Crystal record: K6FeBi5 (Pmmn)

The starting structure is that of K6ZnBi5 (Pmmn), with Zn replaced by Fe.

Method
VASP relaxed the atoms and the lattice in PBE, with PBE PAW potentials (K_sv, Fe_pv, Bi), a 520 eV cutoff, Gaussian smearing of 0.1 eV and 5×2×2 k-points along the computed cell's own vectors. The spins are collinear and spin–orbit coupling is left out, so no moment has an orbital part. An atom's moment is the part within a sphere round it, so the atoms' moments needn't add up to the cell's. In a test, such moments on V to Ni lay typically 0.2 to 0.4 μB from measured ordered moments. In a test, a search of spin orders like the one below ended with antiparallel spins for three in four known antiferromagnets, and with parallel ones for seven in eight ferromagnets.

Computing times, on virtual CPUs of a shared Intel Xeon server
Method | k-points | Work | Runs | Total CPU time
PBE (VASP) | 5×2×2 | 1 cell of 24 atoms, relaxed | 5 | 6.7 h
A total includes any relaxation, mostly from another method's geometry, and further runs for band edges, spin states, other properties or references, whose cells and meshes can differ.

The PBE formation energy is against the pure elements, each relaxed by the same method, and has no fitted corrections. In a test on known compounds, such values lay typically 0.05 eV per atom from measured enthalpies, and over 0.18 in one case of ten. It doesn't show whether the crystal is stable against other compounds.

Structure
The crystal is orthorhombic (Pmmn). Its 24-atom cell in fractional coordinates:
a, b, c = 5.635, 15.288, 11.715 Å; α, β, γ = 90°, 90°, 90°
K 0 0.8685 0.0534
K 0 0.1315 0.0534
K 0.5 0.6315 0.9466
K 0.5 0.3685 0.9466
K 0.5 0.766 0.314
K 0.5 0.234 0.314
K 0 0.734 0.6861
K 0 0.266 0.6861
K 0.5 0.5 0.6075
K 0 0 0.3925
K 0.5 0.5 0.2524
K 0 0 0.7476
Fe 0 0.5 0.0416
Fe 0.5 0 0.9584
Bi 0 0.3544 0.166
Bi 0 0.6456 0.166
Bi 0.5 0.1456 0.834
Bi 0.5 0.8544 0.834
Bi 0 0.4005 0.4202
Bi 0 0.5995 0.4202
Bi 0.5 0.0995 0.5798
Bi 0.5 0.9005 0.5798
Bi 0 0.5 0.8185
Bi 0.5 0 0.1815

Spin moments in μB, in the same order of atoms:
PBE: 0.00 0.00 0.00 0.00 0.00 0.00 0.00 0.00 0.00 0.00 0.00 0.00 2.82 2.82 −0.05 −0.05 −0.05 −0.05 0.00 0.00 0.00 0.00 0.01 0.01

Results
Net spin moment of the 24-atom cell: PBE gives 5.99 μB
Formation energy: PBE gives −0.227 eV/atom
Volume: PBE gives 42.05 Å³ per atom

In PBE the state given has parallel spins, and no gap or one of under 0.1 eV. Its spins started with sizes of 3 μB on Fe. The crystal was first relaxed from a start with parallel spins, and one other pattern of signs was then tried at that geometry. The first state is the one given. The other had antiparallel spins that cancel, and lay 16 meV per atom of Fe above it. An order that wasn't tried may lie lower. The relaxation kept the symmetry of the atoms and their starting spins. Any distortions of under 0.02 Å were then averaged out.